Relaxed structures: Mg6CdZnO8

One point defect at a time was put into Mg6CdZnO8: O vacancy (next to 5 Mg and 1 Zn); O vacancy (next to 2 Cd, 2 Mg and 2 Zn); H interstitial. The perfect cell has 32 atoms. Its lattice was held, and the atoms relaxed.

Mg6CdZnO8 (Cmmm), relaxed in r2SCAN+rVV10 (our DFT code):
{"group": "Cmmm", "cell": {"a": 6.065, "b": 17.203, "c": 3.02}, "sites": [["Cd", "2b", 0, 0.5, 0], ["Mg", "4i", 0, 0.25, 0], ["Mg", "8q", 0.2453, 0.128, 0.5], ["O", "4f", 0.25, 0.25, 0.5], ["O", "4h", 0.2274, 0, 0.5], ["O", "4i", 0, 0.1293, 0], ["O", "4i", 0, 0.3689, 0], ["Zn", "2a", 0, 0, 0]]}

A neutral O vacancy (next to 5 Mg and 1 Zn) in Mg6CdZnO8 (Cmmm), 32-atom cell, relaxed in r2SCAN (our DFT code):
31
Lattice="0 0 -6.0546 -6.0772 0 0 -3.0386 8.6228 0" pbc="T T T"
Mg -4.615 2.198 -4.57
Mg -1.462 2.198 -4.57
O -4.693 0.007 -4.536
O -1.384 0.007 -4.536
O -7.609 4.357 -4.547
O -4.545 4.357 -4.547
Mg -7.575 6.434 -4.486
Mg -4.579 6.434 -4.486
Zn -6.077 0.036 -3.027
Cd -3.039 0.065 -3.027
O -6.077 2.258 -3.027
O -3.039 2.294 -3.027
Mg -6.077 4.303 -3.027
Mg -3.039 4.319 -3.027
O -6.077 6.367 -3.027
O -3.039 6.404 -3.027
Mg -7.575 6.434 -1.568
Mg -4.579 6.434 -1.568
O -4.693 0.007 -1.519
O -1.384 0.007 -1.519
Mg -4.615 2.198 -1.485
Mg -1.462 2.198 -1.485
O -7.609 4.357 -1.507
O -4.545 4.357 -1.507
Cd -3.039 0.023 0
O -6.077 2.325 0
O -3.039 2.273 0
Mg -6.077 4.34 0
Mg -3.039 4.277 0
O -6.077 6.378 0
Zn -3.039 8.055 0

A neutral O vacancy (next to 5 Mg and 1 Zn) in Mg6CdZnO8 (Cmmm), 32-atom cell, relaxed in PBEsol (our DFT code):
31
Lattice="0 0 -6.062 -6.0857 0 0 -3.0429 8.6265 0" pbc="T T T"
Mg -4.619 2.193 -4.575
Mg -1.466 2.193 -4.575
O -7.62 4.358 -4.553
O -4.551 4.358 -4.553
O -4.701 0.007 -4.542
O -1.385 0.007 -4.542
Mg -7.586 6.443 -4.493
Mg -4.585 6.443 -4.493
Zn -6.086 0.034 -3.031
Cd -3.043 0.064 -3.031
O -6.086 2.254 -3.031
O -3.043 2.291 -3.031
Mg -6.086 4.304 -3.031
Mg -3.043 4.322 -3.031
O -6.086 6.372 -3.031
O -3.043 6.412 -3.031
Mg -7.586 6.443 -1.569
Mg -4.585 6.443 -1.569
O -4.701 0.007 -1.52
O -1.385 0.007 -1.52
Mg -4.619 2.193 -1.487
Mg -1.466 2.193 -1.487
O -7.62 4.358 -1.509
O -4.551 4.358 -1.509
Cd -3.043 0.022 0
O -6.086 2.318 0
O -3.043 2.269 0
Mg -6.086 4.339 0
Mg -3.043 4.282 0
O -6.086 6.385 0
Zn -3.043 8.074 0

A neutral O vacancy (next to 5 Mg and 1 Zn) in Mg6CdZnO8 (Cmmm), 32-atom cell, relaxed in r2SCAN+rVV10 (our DFT code):
31
Lattice="0 0 -6.0406 -6.0649 0 0 -3.0324 8.6013 0" pbc="T T T"
Mg -4.604 2.191 -4.559
Mg -1.46 2.191 -4.559
O -4.684 0.008 -4.526
O -1.38 0.008 -4.526
O -7.593 4.345 -4.536
O -4.537 4.345 -4.536
Mg -7.561 6.42 -4.478
Mg -4.569 6.42 -4.478
Zn -6.065 0.037 -3.02
Cd -3.032 0.063 -3.02
O -6.065 2.25 -3.02
O -3.032 2.287 -3.02
Mg -6.065 4.292 -3.02
Mg -3.032 4.308 -3.02
O -6.065 6.352 -3.02
O -3.032 6.39 -3.02
Mg -7.561 6.42 -1.563
Mg -4.569 6.42 -1.563
O -4.684 0.008 -1.514
O -1.38 0.008 -1.514
Mg -4.604 2.191 -1.482
Mg -1.46 2.191 -1.482
O -7.593 4.345 -1.504
O -4.537 4.345 -1.504
Cd -3.032 0.024 0
O -6.065 2.313 0
O -3.032 2.267 0
Mg -6.065 4.327 0
Mg -3.032 4.27 0
O -6.065 6.362 0
Zn -3.032 8.042 0

A neutral O vacancy (next to 5 Mg and 1 Zn) in Mg6CdZnO8 (Cmmm), 32-atom cell, relaxed in LDA (CP2K):
31
Lattice="0 0 -6.036 -6.0583 0 0 -3.0291 8.5924 0" pbc="T T T"
Mg -4.6 2.184 -4.557
Mg -1.458 2.184 -4.557
O -4.689 0.008 -4.524
O -1.369 0.008 -4.524
O -7.585 4.336 -4.533
O -4.532 4.336 -4.533
Mg -7.56 6.416 -4.482
Mg -4.557 6.416 -4.482
Zn -6.058 0.038 -3.018
Cd -3.029 0.056 -3.018
O -6.058 2.245 -3.018
O -3.029 2.277 -3.018
Mg -6.058 4.292 -3.018
Mg -3.029 4.301 -3.018
O -6.058 6.345 -3.018
O -3.029 6.384 -3.018
Mg -7.56 6.416 -1.554
Mg -4.557 6.416 -1.554
O -4.689 0.008 -1.512
O -1.369 0.008 -1.512
Mg -4.6 2.184 -1.479
Mg -1.458 2.184 -1.479
O -7.585 4.336 -1.503
O -4.532 4.336 -1.503
Cd -3.029 0.021 0
O -6.058 2.308 0
O -3.029 2.257 0
Mg -6.058 4.322 0
Mg -3.029 4.266 0
O -6.058 6.358 0
Zn -3.029 8.081 0

A neutral O vacancy (next to 2 Cd, 2 Mg and 2 Zn) in Mg6CdZnO8 (Cmmm), 32-atom cell, relaxed in r2SCAN (our DFT code):
{"group": "Amm2", "cell": {"a": 6.055, "b": 17.246, "c": 6.077}, "sites": [["Cd", "4c", 0.2814, 0, 0.5368], ["Mg", "4d", 0, 0.1255, 0.2511], ["Mg", "4d", 0, 0.1284, 0.75], ["Mg", "4e", 0.5, 0.127, 0.2408], ["Mg", "4e", 0.5, 0.1343, 0.7464], ["Mg", "8f", 0.247, 0.2494, 0.9961], ["O", "2a", 0, 0, 0.2547], ["O", "2a", 0, 0, 0.7803], ["O", "2b", 0.5, 0, 0.2009], ["O", "4d", 0, 0.2497, 0.2461], ["O", "4e", 0.5, 0.2486, 0.245], ["O", "8f", 0.2482, 0.1326, 0.4953], ["O", "8f", 0.2505, 0.1286, 0.9935], ["Zn", "4c", 0.2407, 0, 0.0098]]}

A neutral O vacancy (next to 2 Cd, 2 Mg and 2 Zn) in Mg6CdZnO8 (Cmmm), 32-atom cell, relaxed in PBEsol (our DFT code):
{"group": "Amm2", "cell": {"a": 6.062, "b": 17.253, "c": 6.086}, "sites": [["Cd", "4c", 0.2186, 0, 0.4634], ["Mg", "4d", 0, 0.1265, 0.7585], ["Mg", "4d", 0, 0.1337, 0.2532], ["Mg", "4e", 0.5, 0.1251, 0.7492], ["Mg", "4e", 0.5, 0.128, 0.2503], ["Mg", "8f", 0.2529, 0.2494, 0.0038], ["O", "2a", 0, 0, 0.8001], ["O", "2b", 0.5, 0, 0.2202], ["O", "2b", 0.5, 0, 0.7452], ["O", "4d", 0, 0.2486, 0.7548], ["O", "4e", 0.5, 0.2497, 0.7539], ["O", "8f", 0.2494, 0.1283, 0.0065], ["O", "8f", 0.2517, 0.1323, 0.5046], ["Zn", "4c", 0.2593, 0, 0.9905]]}

A neutral O vacancy (next to 2 Cd, 2 Mg and 2 Zn) in Mg6CdZnO8 (Cmmm), 32-atom cell, relaxed in r2SCAN+rVV10 (our DFT code):
{"group": "Amm2", "cell": {"a": 6.041, "b": 17.203, "c": 6.065}, "sites": [["Cd", "4c", 0.2813, 0, 0.5367], ["Mg", "4d", 0, 0.1254, 0.2508], ["Mg", "4d", 0, 0.1283, 0.7498], ["Mg", "4e", 0.5, 0.1269, 0.2412], ["Mg", "4e", 0.5, 0.134, 0.7465], ["Mg", "8f", 0.247, 0.2494, 0.9961], ["O", "2a", 0, 0, 0.2547], ["O", "2a", 0, 0, 0.78], ["O", "2b", 0.5, 0, 0.2022], ["O", "4d", 0, 0.2497, 0.2461], ["O", "4e", 0.5, 0.2486, 0.2451], ["O", "8f", 0.2483, 0.1325, 0.4953], ["O", "8f", 0.2505, 0.1284, 0.9936], ["Zn", "4c", 0.2414, 0, 0.0092]]}

A neutral O vacancy (next to 2 Cd, 2 Mg and 2 Zn) in Mg6CdZnO8 (Cmmm), 32-atom cell, relaxed in LDA (CP2K):
{"group": "Amm2", "cell": {"a": 6.036, "b": 17.185, "c": 6.058}, "sites": [["Cd", "4c", 0.2813, 0, 0.5368], ["Mg", "4d", 0, 0.1251, 0.2505], ["Mg", "4d", 0, 0.1279, 0.7495], ["Mg", "4e", 0.5, 0.1268, 0.2413], ["Mg", "4e", 0.5, 0.1333, 0.7471], ["Mg", "8f", 0.2474, 0.2495, 0.9959], ["O", "2a", 0, 0, 0.2549], ["O", "2a", 0, 0, 0.7819], ["O", "2b", 0.5, 0, 0.1966], ["O", "4d", 0, 0.2497, 0.246], ["O", "4e", 0.5, 0.2486, 0.2454], ["O", "8f", 0.2483, 0.1324, 0.4954], ["O", "8f", 0.2504, 0.1282, 0.9937], ["Zn", "4c", 0.2397, 0, 0.0103]]}

A neutral H interstitial in Mg6CdZnO8 (Cmmm), 32-atom cell, relaxed in r2SCAN (our DFT code):
33
Lattice="0 0 -6.0546 -6.0772 0 0 -3.0386 8.6228 0" pbc="T T T"
O -4.721 0.006 -4.555
O -1.356 0.006 -4.555
Mg -4.56 2.27 -4.513
Mg -1.517 2.27 -4.513
O -7.601 4.354 -4.543
O -4.554 4.354 -4.543
Mg -7.567 6.439 -4.488
Mg -4.587 6.439 -4.488
Zn -6.077 0.014 -3.027
Cd -3.039 0.068 -3.027
O -6.077 2.288 -3.027
O -3.039 2.359 -3.027
Mg -6.077 4.32 -3.027
Mg -3.039 4.371 -3.027
O -6.077 6.344 -3.027
O -3.039 6.401 -3.027
Mg -7.567 6.439 -1.566
Mg -4.587 6.439 -1.566
O -4.721 0.006 -1.499
O -1.356 0.006 -1.499
Mg -4.56 2.27 -1.542
Mg -1.517 2.27 -1.542
O -7.601 4.354 -1.511
O -4.554 4.354 -1.511
Cd -3.039 0.028 0
Zn -6.077 0.413 0
O -3.039 2.307 0
O -6.077 2.356 0
Mg -3.039 4.279 0
Mg -6.077 4.365 0
O -3.039 6.279 0
O -6.077 6.367 0
H -3.039 7.262 0

A neutral H interstitial in Mg6CdZnO8 (Cmmm), 32-atom cell, relaxed in PBEsol (our DFT code):
33
Lattice="0 0 -6.062 -6.0857 0 0 -3.0429 8.6265 0" pbc="T T T"
O -4.73 0.004 -4.564
O -1.356 0.004 -4.564
Mg -4.565 2.263 -4.518
Mg -1.521 2.263 -4.518
O -7.612 4.355 -4.549
O -4.56 4.355 -4.549
Mg -7.578 6.446 -4.495
Mg -4.593 6.446 -4.495
Zn -6.086 0.013 -3.031
Cd -3.043 0.066 -3.031
O -6.086 2.28 -3.031
O -3.043 2.353 -3.031
Mg -6.086 4.32 -3.031
Mg -3.043 4.374 -3.031
O -6.086 6.352 -3.031
O -3.043 6.41 -3.031
Mg -7.578 6.446 -1.567
Mg -4.593 6.446 -1.567
O -4.73 0.004 -1.498
O -1.356 0.004 -1.498
Mg -4.565 2.263 -1.544
Mg -1.521 2.263 -1.544
O -7.612 4.355 -1.513
O -4.56 4.355 -1.513
Cd -3.043 0.026 0
Zn -6.086 0.426 0
O -3.043 2.301 0
O -6.086 2.359 0
Mg -3.043 4.281 0
Mg -6.086 4.368 0
O -3.043 6.285 0
O -6.086 6.375 0
H -3.043 7.282 0

A neutral H interstitial in Mg6CdZnO8 (Cmmm), 32-atom cell, relaxed in r2SCAN+rVV10 (our DFT code):
33
Lattice="0 0 -6.0406 -6.0649 0 0 -3.0324 8.6013 0" pbc="T T T"
O -4.711 0.007 -4.545
O -1.354 0.007 -4.545
Mg -4.551 2.261 -4.502
Mg -1.514 2.261 -4.502
O -7.585 4.343 -4.533
O -4.545 4.343 -4.533
Mg -7.553 6.425 -4.479
Mg -4.577 6.425 -4.479
Zn -6.065 0.016 -3.02
Cd -3.032 0.067 -3.02
O -6.065 2.279 -3.02
O -3.032 2.352 -3.02
Mg -6.065 4.309 -3.02
Mg -3.032 4.36 -3.02
O -6.065 6.33 -3.02
O -3.032 6.389 -3.02
Mg -7.553 6.425 -1.562
Mg -4.577 6.425 -1.562
O -4.711 0.007 -1.496
O -1.354 0.007 -1.496
Mg -4.551 2.261 -1.538
Mg -1.514 2.261 -1.538
O -7.585 4.343 -1.508
O -4.545 4.343 -1.508
Cd -3.032 0.027 0
Zn -6.065 0.412 0
O -6.065 2.35 0
O -3.032 2.3 0
Mg -3.032 4.268 0
Mg -6.065 4.354 0
O -3.032 6.263 0
O -6.065 6.353 0
H -3.032 7.248 0

A neutral H interstitial in Mg6CdZnO8 (Cmmm), 32-atom cell, relaxed in LDA (CP2K):
33
Lattice="0 0 -6.036 -6.0583 0 0 -3.0291 8.5924 0" pbc="T T T"
O -4.72 0.004 -4.548
O -1.338 0.004 -4.548
Mg -4.545 2.253 -4.494
Mg -1.514 2.253 -4.494
O -7.579 4.338 -4.53
O -4.538 4.338 -4.53
Mg -7.547 6.418 -4.481
Mg -4.569 6.418 -4.481
Zn -6.058 0.008 -3.018
Cd -3.029 0.061 -3.018
O -6.058 2.273 -3.018
O -3.029 2.347 -3.018
Mg -6.058 4.303 -3.018
Mg -3.029 4.36 -3.018
O -6.058 6.324 -3.018
O -3.029 6.385 -3.018
Mg -7.547 6.418 -1.555
Mg -4.569 6.418 -1.555
O -4.72 0.004 -1.488
O -1.338 0.004 -1.488
Mg -4.545 2.253 -1.542
Mg -1.514 2.253 -1.542
O -7.579 4.338 -1.506
O -4.538 4.338 -1.506
Cd -3.029 0.028 0
Zn -6.058 0.421 0
O -6.058 2.347 0
O -3.029 2.291 0
Mg -6.058 4.347 0
Mg -3.029 4.264 0
O -6.058 6.348 0
O -3.029 6.269 0
H -3.029 7.27 0
